Relaxed structures: MgSn3O4

Sheets with different numbers of (001) layers were taken from layered MgSn3O4, stacked as in the bulk. Indices refer to the conventional cell of the ordered crystal (Cm). Each sheet stands free in vacuum, and its atoms and in-plane lattice relaxed.

MgSn3O4 (Cm), relaxed in PBE+D3(BJ):
{"group": "Cm", "cell": {"a": 5.163, "b": 4.363, "c": 11.499, "beta": 99.79}, "sites": [["Mg", "2a", 0.2534, 0, 0.7792], ["O", "2a", 0.095, 0, 0.329], ["O", "2a", 0.1996, 0.5, 0.4616], ["O", "2a", 0.3513, 0, 0.9524], ["O", "2a", 0.3591, 0.5, 0.794], ["Sn", "2a", 0.1209, 0, 0.5148], ["Sn", "2a", 0.1649, 0.5, 0.2606], ["Sn", "2a", 0.4558, 0.5, 0.9915]]}

A sheet of MgSn3O4 (Cm), 1 layer, unstable to distortion according to a learned potential, relaxed in PBE+D3(BJ):
8
Lattice="3.397 -0.0392 0 -0.6065 3.3427 0 0 0 21.2821" pbc="T T F"
Sn 3.363 -0.01 6.395
O 0.97 2.011 6.923
O 3.282 0.058 8.831
Mg 0.844 2.118 8.858
Sn 0.488 2.418 11.882
O 2.913 0.37 12.567
O 0.656 2.276 14.067
Sn 3.068 0.239 14.757

A sheet of MgSn3O4 (Cm), 2 layers, relaxed in PBE+D3(BJ):
16
Lattice="3.3972 -0.0273 0 -0.5949 3.3448 0 0 0 32.6133" pbc="T T F"
Sn 3.313 0.044 6.399
O 0.949 2.041 6.856
O 3.247 0.099 8.711
Mg 0.824 2.147 8.811
Sn 0.607 2.33 11.843
O 3.017 0.294 12.482
O 0.776 2.187 13.98
Sn 3.175 0.16 14.716
Sn 0.788 2.177 17.838
O 2.402 0.813 18.313
O 0.704 2.247 20.156
Mg 2.274 0.921 20.26
Sn 2.036 1.123 23.295
O 0.448 2.464 23.95
O 2.2 0.984 25.448
Sn 0.598 2.337 26.154
